Crystal record: Ni21B6Ge2 (Fm-3m)

The starting structure is Materials Project mp-1209988.

Method
VASP relaxed the atoms and the lattice in PBE, with PBE PAW potentials (B, Ni_pv, Ge_d), a 520 eV cutoff, Gaussian smearing of 0.1 eV and 5×5×5 k-points along the computed cell's own vectors. The spins are collinear and spin–orbit coupling is left out, so no moment has an orbital part. An atom's moment is the part within a sphere round it, so the atoms' moments needn't add up to the cell's.

Computing times, on virtual CPUs of a shared server
Method | k-points | Work | Runs | Total CPU time
PBE (VASP) | 5×5×5 | 1 cell of 29 atoms, relaxed | 2 | 3.2 h
A total includes any relaxation, mostly from another method's geometry, and further runs for band edges, spin states, other properties or references, whose cells and meshes can differ.

The PBE formation energy is against the pure elements, each relaxed by the same method, and has no fitted corrections. In a test on known compounds, such values lay typically 0.05 eV per atom from measured enthalpies, and over 0.18 in one case of ten. It doesn't show whether the crystal is stable against other compounds.

Results
Net spin moment of the 29-atom cell: PBE gives 0.28 μB
Formation energy: PBE gives −0.280 eV/atom
Volume: PBE gives 9.86 Å³ per atom

In PBE the state given has parallel spins, and no gap or one of under 0.1 eV. Its spins started with sizes of 1.5 μB on Ni. The crystal was relaxed from a start with parallel spins. No other order was tried, so the true one is left open. The relaxation kept the symmetry of the atoms and their starting spins. Any distortions of under 0.02 Å were then averaged out.

Structure
The crystal is cubic, Fm-3m (No. 225), with a = 10.457 Å. These and the sites are of the conventional cell, and the computed one has 29 atoms.

Element | Site | Position | Spin moment in PBE (μB)
B | 24e | 0, 0, 0.2734 | 0.00
Ni | 48h | 0, 0.1684, 0.1684 | 0.01
Ni | 32f | 0.1189, 0.1189, 0.3811 | 0.00
Ni | 4a | 0, 0, 0 | 0.11
Ge | 8c | 1/4, 1/4, 1/4 | 0.00